Crystal record: Ti2Ag2NiCuZn2 (P-4m2)

Ti2Ag2NiCuZn2 was built from Ti2Pt2NiCuZn2 (P-4m2) by replacing Pt by Ag.

We optimised the atoms and lattice with plane-wave r2SCAN in our DFT code, keeping the symmetry. For comparison we relaxed it with the hybrid HSE06 (our DFT code), PBEsol (our DFT code) and the hybrid HSEsol+SOC (our DFT code).

Computing times, on virtual CPUs of a shared AMD EPYC server
Method | k-points | One run
r2SCAN (our DFT code) | 9×9×6 | 75 s on 1 CPU
r2SCAN (VASP) | 9×9×6 | not given
PBEsol (our DFT code) | 9×9×6 | 62 s on 1 CPU
r2SCAN (our DFT code, second run) | 9×9×6 | 52 s on 1 CPU
HSE06 (our DFT code) | 7×7×5 | 86 s on 4 CPUs
HSEsol+SOC (our DFT code) | 7×7×5 | 2.9 min on 16 CPUs
One run is the wall time to compute the 8-atom cell from scratch, at fixed geometry with those k-points, plus any analysis of its bands, orbitals and charges, which differs between methods.

The properties listed below are for a state with no moment on Ni. HSE06 tends to make a metal's bands too wide and its moments too large, so a GGA is often nearer to measurement. HSEsol+SOC tends to make a metal's bands too wide and its moments too large, so a GGA is often nearer to measurement. HSEsol is HSE06's screened hybrid on PBEsol in place of PBE. The density of states is a broadened average over interpolated bands, and can be 20% or more from the value at the Fermi level itself.

Property | Method and value
Formation energy (eV/atom) | r2SCAN gives −0.071, HSE06 gives −0.035, PBEsol gives −0.106
Volume per atom (Å³) | r2SCAN gives 14.43, HSE06 gives 14.65, PBEsol gives 14.18, HSEsol+SOC gives 14.15
Bulk modulus (GPa) | PBEsol gives 143
Density of states at E_F (states/eV per atom) | r2SCAN gives 0.65, HSE06 gives 0.51, PBEsol gives 0.67, HSEsol+SOC gives 0.49
Shear modulus (GPa) | PBEsol gives 31
Debye temperature from elasticity (K) | PBEsol gives 270
Highest phonon at Γ (cm⁻¹) | PBEsol gives 263

It has no band gap in r2SCAN. It has none in HSE06 or HSEsol+SOC either.

At 0 K, PBEsol finds no imaginary vibration at the zone centre, though the machine-learned potential PET-OMat-S finds a vibration that is very soft or unstable.

Tetragonal, P-4m2 (No. 115), with a = 4.339 Å, c = 6.133 Å
Ti 2g (0, 1/2, 0.241)
Ni 1a (0, 0, 0)
Cu 1c (1/2, 1/2, 1/2)
Zn 2g (1/2, 0, 0.250)
Ag 1b (1/2, 1/2, 0), 1d (0, 0, 1/2)